Crystal record: VAg3 (I4/mmm)

This crystal was derived from VPd3 (I4/mmm) by replacing Pd by Ag.

How was it computed?
Structure relaxed by r2SCAN in our DFT code. Also run on that structure: the hybrid HSE06 (our DFT code). Relaxed separately: PBEsol (our DFT code).

Computing times, on virtual CPUs of a shared AMD EPYC server
Method | k-points | One run
r2SCAN (our DFT code) | 13×13×13 | 95 s on 1 CPU
r2SCAN (VASP) | 13×13×13 | not given
PBEsol (our DFT code) | 13×13×13 | 66 s on 1 CPU
mBEEF (VASP) | 13×13×13 | not given
r2SCAN (our DFT code, second run) | 13×13×13 | 1.9 min on 2 CPUs
HSE06 (our DFT code) | 11×11×11 | 62 s on 16 CPUs
HSEsol (our DFT code) | 11×11×11 | 67 s on 16 CPUs
PBEsol+DMFT (w2dynamics) | 14×14×14 | not given
One run is the wall time to compute the 4-atom cell from scratch, at fixed geometry with those k-points, plus any analysis of its bands, orbitals and charges, which differs between methods. DMFT's k-points and times are for primitive cells, which can have fewer atoms, and one run covers its bands and all the iterations of its loop.

r2SCAN tends to overstate a metal's moments. HSE06 tends to make a metal's bands too wide and its moments too large, so a GGA is often nearer to measurement. The density of states is a broadened average over interpolated bands, and can be 20% or more from the value at the Fermi level itself. Bulk VAg3 was computed with parallel spins. At its relaxed geometry under PBEsol, the lower of two antiparallel starts ends about 155 meV per magnetic atom lower, so the moment, gap and stability given are not the ground state's.

Where are the atoms?
The crystal is tetragonal (I4/mmm). Its primitive cell in fractional coordinates:
a, b, c = 5.014, 5.014, 5.014 Å; α, β, γ = 131.89°, 131.89°, 70.4°
V 0 0 0
Ag 0.5 0.5 0
Ag 0.75 0.25 0.5
Ag 0.25 0.75 0.5

What is known of its stability?
At 0 K, PBEsol finds no imaginary vibration at the zone centre. In r2SCAN it is unstable against its elements.

What does the calculation predict?
Property | r2SCAN | HSE06 | PBEsol
Formation energy (eV/atom) | 0.270 | n/a | 0.345
Spin moment per atom (μB) | 0.82 | 0.91 | 0.68
Volume per atom (Å³) | 17.11 | n/a | 16.28
Bulk modulus (GPa) | n/a | n/a | 115
Density of states at E_F (states/eV per atom) | 0.75 | 0.32 | 1.21
Shear modulus (GPa) | n/a | n/a | 42

It has no band gap in r2SCAN, and the states at the Fermi level are mainly V d. It has none in HSE06 or HSEsol either. In VASP, r2SCAN gives a density of states at E_F of 1.09 states/eV per atom. The machine-learned potential MACE-MPA-0 disagrees on the bulk modulus, giving 86 GPa. Dynamical mean-field theory (PBEsol+DMFT in w2dynamics; U = 4.9 eV and J = 0.64 eV on V d) describes the paramagnet at 600 K. Such results depend on U and J. The paramagnet is a metal whose carriers scatter strongly off the large moments of V, so no mass enhancement is given. It has unscreened d moments of up to 3.5 μB.